Relaxed structures: KTaO3

One point defect at a time was put into KTaO3: K vacancy; K interstitial. The perfect cell has 40 atoms. Its lattice was held, and the atoms relaxed.

A neutral K vacancy in KTaO3 (Pm-3m), 40-atom cell, spin-polarized, relaxed in PBE (VASP):
{"group": "Pm-3m", "cell": {"a": 8.057}, "sites": [["K", "1b", 0.5, 0.5, 0.5], ["K", "3c", 0, 0.5, 0.5], ["K", "3d", 0, 0, 0.5], ["O", "12i", 0, 0.2521, 0.2521], ["O", "12j", 0.2499, 0.2499, 0.5], ["Ta", "8g", 0.2482, 0.2482, 0.2482]]}

A neutral K interstitial in KTaO3 (Pm-3m), 40-atom cell, relaxed in PBE (VASP):
{"group": "P4/mmm", "cell": {"a": 8.057, "c": 8.057}, "sites": [["K", "1a", 0, 0, 0], ["K", "2g", 0, 0, 0.3118], ["K", "2h", 0.5, 0.5, 0.2547], ["K", "4i", 0, 0.5, 0.2521], ["O", "4l", 0, 0.2813, 0], ["O", "4m", 0, 0.2546, 0.5], ["O", "4n", 0.2615, 0.5, 0], ["O", "4o", 0.2527, 0.5, 0.5], ["O", "8r", 0.2494, 0.2494, 0.2499], ["Ta", "4j", 0.2574, 0.2574, 0], ["Ta", "4k", 0.2529, 0.2529, 0.5]]}
